Tetragonal RuRh2Zn from first principles

This crystal was modelled from IrRh2Zn (I-4m2) by replacing Ir by Ru.

Method
The geometry is from r2SCAN (our DFT code, 500 eV cutoff) under symmetry constraints. Values from the hybrid HSE06 (our DFT code) follow a separate relaxation.

Computing times, on virtual CPUs of a shared AMD EPYC server
Method | k-points | One run
r2SCAN (our DFT code) | 13×13×13 | 74 s on 1 CPU
LAK (VASP) | 13×13×13 | not given
HSE06 (our DFT code) | 11×11×11 | 40 s on 8 CPUs
HISS (our DFT code) | 11×11×11 | 48 s on 8 CPUs
One run is the wall time to compute the 4-atom cell from scratch, at fixed geometry with those k-points, plus any analysis of its bands, orbitals and charges, which differs between methods.

In a related crystal, the Drude plasma energy (mean over directions) still moved with a finer grid through the Fermi surface. The plasma energy is the unscreened one, from the bands' slopes on the Fermi surface, which was sampled on a fine grid of its own, and not on the k-mesh. It is not the plasmon's energy, which is shifted by transitions between bands. Among metals that have been measured, Drude fits to optical data mostly come within 10% of such values for simple and noble metals. They are up to about 40% lower for transition metals and their compounds, and lower still for strongly correlated ones. The mean over directions is a root mean square, and can be far from the value in any one direction: here the values in the basal plane and along c differ by a factor of up to 1.6. The resistivity is only the part that phonons cause in a perfect, ordered crystal, by the Boltzmann equation with harmonic phonons and no thermal expansion. In tests, half of 74 compounds measured 1.1 to 2 times r2SCAN's value, or 1.2 to 2.1 times PBEsol's, in part from their defects. A quarter measured more, carbides often several times as much, and a few about a third less than was computed. The mean over directions is the inverse of the mean conductivity, and is near a polycrystal's value. HSE06 tends to make a metal's bands too wide and its moments too large, so a GGA is often nearer to measurement.

Structure
The crystal is tetragonal, I-4m2 (No. 119), with a = 3.746 Å, c = 7.729 Å. Its sites are Zn 2c (0, 1/2, 1/4); Rh 2a (0, 0, 0), 2d (1/2, 0, 1/4); Ru 2b (0, 0, 1/2).

Properties
Method | Formation energy (eV/atom) | Volume per atom (Å³) | Resistivity from phonons at 300 K (mean over directions), in μΩ cm | Drude plasma energy (mean over directions), in eV
r2SCAN | −0.059 | 13.56 | 16.7 | 5.21
HSE06 | −0.079 | 13.43 | n/a | n/a

It has no band gap in r2SCAN, and the states at the Fermi level are mainly Ru d and Rh d. It has none in HSE06 or HISS either.

Stability
At 0 K, r2SCAN finds no imaginary vibration in a supercell of 500 atoms, though the machine-learned potential SevenNet-0 finds it unstable against strain.